Computed properties of Ag6ZnIn (P4/mmm)

The starting structure is that of Ag3In (Pm-3m), with half of the In replaced by Zn in one ordered arrangement.

Method
We optimised the atoms and lattice with plane-wave PBE in VASP, keeping the symmetry. For comparison we relaxed it with the machine-learned potential PET-MAD-S 1.6.

Computing times, on virtual CPUs of a shared server
Method | k-points | One run
PBE (VASP) | 9×9×5 | 2.8 min on 1 CPU
PET-MAD-S 1.6 | n/a | under 1 s on 1 CPU
One run is the wall time to compute the 8-atom cell from scratch, at fixed geometry with those k-points, plus any analysis of its bands, orbitals and charges, which differs between methods.

The density of states is a broadened average over interpolated bands, and can be 20% or more from the value at the Fermi level itself.

Structure
{"space_group": "P4/mmm (No. 123)", "abc_angstrom": [4.174, 4.174, 8.283], "angles": [90, 90, 90], "sites": [["Zn", "1b", 0, 0, 0.5], ["Ag", "1c", 0.5, 0.5, 0], ["Ag", "4i", 0, 0.5, 0.2608], ["Ag", "1d", 0.5, 0.5, 0.5], ["In", "1a", 0, 0, 0]]}

Properties
Property | PBE | PET-MAD-S 1.6
Formation energy (eV/atom) | −0.032 | −0.020
Volume per atom (Å³) | 18.03 | 17.53
Bulk modulus (GPa) | n/a | 79
Density of states at E_F (states/eV per atom) | 0.30 | n/a

It has no band gap in PBE.

Stability
At 0 K, PET-MAD-S 1.6 finds no imaginary vibration in a supercell of 32 atoms.